Relaxed structures: NiCo2S4

One point defect at a time was put into NiCo2S4: Ni-on-S antisite; Ni vacancy; S-on-Ni antisite. The perfect cell has 28 atoms. Its lattice was held, and the atoms relaxed.

A neutral Ni-on-S antisite in NiCo2S4 (I41/amd), 28-atom cell, spin-polarized, relaxed in PBEsol (VASP):
28
Lattice="0 4.598 -4.598 0 4.598 4.598 9.196 0 0" pbc="T T T"
Co 3.378 3.481 -3.481
Ni 5.684 3.537 -3.537
S 3.554 5.651 -3.519
S 1.204 3.372 -3.372
S 7.93 5.812 -3.354
Ni 2.304 6.892 -2.294
Ni 7.015 2.166 -2.166
S 3.383 3.363 -1.266
S 1.229 1.222 -1.222
S 5.847 5.846 -1.248
S 7.93 7.952 -1.214
Co 3.428 1.136 -1.136
Co 1.158 3.442 -1.147
S 8.133 3.542 -1.058
S 1.091 5.659 -1.061
Co 8.082 5.741 -1.143
S 3.554 8.117 -1.053
S 5.634 1.035 -1.035
Ni 9.169 0.004 -0.004
Ni 4.573 4.631 -0.033
Co 5.72 1.247 1.14
S 1.079 3.524 1.074
S 8.133 5.656 1.056
S 5.82 3.419 1.179
Co 8.052 3.435 1.163
Co 1.158 5.745 1.156
S 3.383 5.864 1.235
Co 5.72 3.458 3.351

A neutral Ni vacancy in NiCo2S4 (I41/amd), 28-atom cell, relaxed in PBEsol (VASP):
{"group": "P-4m2", "cell": {"a": 6.503, "c": 9.196}, "sites": [["Co", "4j", 0, 0.2552, 0.8731], ["Co", "4k", 0.2477, 0.5, 0.6268], ["Ni", "1d", 0, 0, 0.5], ["Ni", "2g", 0, 0.5, 0.25], ["S", "4j", 0, 0.2315, 0.1154], ["S", "4j", 0, 0.2677, 0.6339], ["S", "4k", 0.2319, 0.5, 0.8659], ["S", "4k", 0.2684, 0.5, 0.3842]]}
